Relaxed structures: PtCoO2

The amount of N in PtCoO2 was varied, by putting it in place of one O atom in cells of 28, 16 and 8 atoms. In each cell the atoms and the lattice relaxed.

N substituting for O in PtCoO2 (R-3m), 7.14% N, relaxed in PBEsol (VASP):
{"group": "R3", "cell": {"a": 7.406, "c": 17.793}, "sites": [["Co", "3a", 0, 0, 0.6433], ["Co", "9b", 0.0465, 0.2327, 0.3078], ["Co", "9b", 0.1434, 0.7148, 0.6429], ["N", "3a", 0, 0, 0.2549], ["O", "3a", 0, 0, 0.0306], ["O", "9b", 0.0479, 0.2385, 0.9217], ["O", "9b", 0.0501, 0.2377, 0.6979], ["O", "9b", 0.1425, 0.7146, 0.0307], ["O", "9b", 0.1433, 0.715, 0.255], ["Pt", "3a", 0, 0, 0.146], ["Pt", "9b", 0.0499, 0.2378, 0.8096], ["Pt", "9b", 0.1434, 0.7143, 0.1429]]}

N substituting for O in PtCoO2 (R-3m), 12.5% N, relaxed in PBEsol (VASP):
{"group": "R3m", "cell": {"a": 5.593, "c": 17.791}, "sites": [["Co", "3a", 0, 0, 0.4999], ["Co", "9b", 0.1694, 0.3388, 0.8321], ["N", "3a", 0, 0, 0.1117], ["O", "3a", 0, 0, 0.8893], ["O", "9b", 0, 0.5, 0.1119], ["O", "9b", 0.167, 0.3339, 0.2213], ["Pt", "3a", 0, 0, 0.003], ["Pt", "9b", 0.0004, 0.5002, 0]]}

N substituting for O in PtCoO2 (R-3m), 25% N, spin-polarized, relaxed in PBEsol (VASP):
8
Lattice="2.7826 0 0 1.3913 -2.4098 0 1.3913 0.8033 -11.9468" pbc="T T T"
O 2.783 -1.607 -9.979
Co 2.783 0 -8.894
N 4.174 -0.803 -7.96
Pt 4.174 -0.803 -6.025
O 1.391 -0.803 -3.961
Co 2.783 -1.607 -2.985
O 2.783 0 -2.007
Pt 2.783 0 -0.003
